Relaxed structures: CuPt

One point defect at a time was put into CuPt: Cu vacancy (next to 12 Cu); Pt vacancy (next to 4 Cu and 8 Pt); H interstitial. The perfect cell has 24 atoms. Its lattice was held, and the atoms relaxed.

CuPt (P4/mmm), relaxed in PBE (VASP):
{"group": "P4/mmm", "cell": {"a": 2.758, "c": 10.921}, "sites": [["Cu", "1c", 0.5, 0.5, 0], ["Cu", "2g", 0, 0, 0.1465], ["Pt", "1b", 0, 0, 0.5], ["Pt", "2h", 0.5, 0.5, 0.3118]]}

A neutral Cu vacancy (next to 12 Cu) in CuPt (P4/mmm), 24-atom cell, relaxed in PBE (VASP):
{"group": "I4/mmm", "cell": {"a": 5.517, "c": 21.843}, "sites": [["Cu", "2b", 0, 0, 0.5], ["Cu", "4c", 0, 0.5, 0], ["Cu", "16m", 0.2444, 0.2444, 0.0712], ["Pt", "4e", 0, 0, 0.1564], ["Pt", "4e", 0, 0, 0.3443], ["Pt", "8f", 0.25, 0.25, 0.25], ["Pt", "8g", 0, 0.5, 0.1541]]}

A neutral Pt vacancy (next to 4 Cu and 8 Pt) in CuPt (P4/mmm), 24-atom cell, relaxed in PBE (VASP):
{"group": "I4mm", "cell": {"a": 5.517, "c": 21.843}, "sites": [["Cu", "2a", 0, 0, 0.1678], ["Cu", "2a", 0, 0, 0.6625], ["Cu", "4b", 0, 0.5, 0.1645], ["Cu", "8c", 0.2407, 0.2407, 0.0899], ["Cu", "8c", 0.2452, 0.2452, 0.7404], ["Pt", "2a", 0, 0, 0.3207], ["Pt", "2a", 0, 0, 0.5121], ["Pt", "2a", 0, 0, 0.8265], ["Pt", "4b", 0, 0.5, 0.0104], ["Pt", "4b", 0, 0.5, 0.3253], ["Pt", "8c", 0.2481, 0.2481, 0.9195]]}

A neutral H interstitial in CuPt (P4/mmm), 24-atom cell, relaxed in PBE (VASP):
{"group": "Imm2", "cell": {"a": 5.517, "b": 5.517, "c": 21.843}, "sites": [["Cu", "4c", 0.2426, 0.5, 0.9121], ["Cu", "4c", 0.2477, 0, 0.9155], ["Cu", "4d", 0, 0.2288, 0.485], ["Cu", "4d", 0, 0.2453, 0.8413], ["Cu", "4d", 0, 0.2533, 0.3425], ["Cu", "4d", 0, 0.2549, 0.9883], ["H", "2b", 0, 0.5, 0.5258], ["Pt", "4c", 0.2425, 0, 0.0723], ["Pt", "4c", 0.2495, 0.5, 0.2596], ["Pt", "4c", 0.2495, 0, 0.2604], ["Pt", "4c", 0.2498, 0, 0.5723], ["Pt", "4d", 0, 0.25, 0.6664], ["Pt", "4d", 0, 0.2503, 0.1665]]}
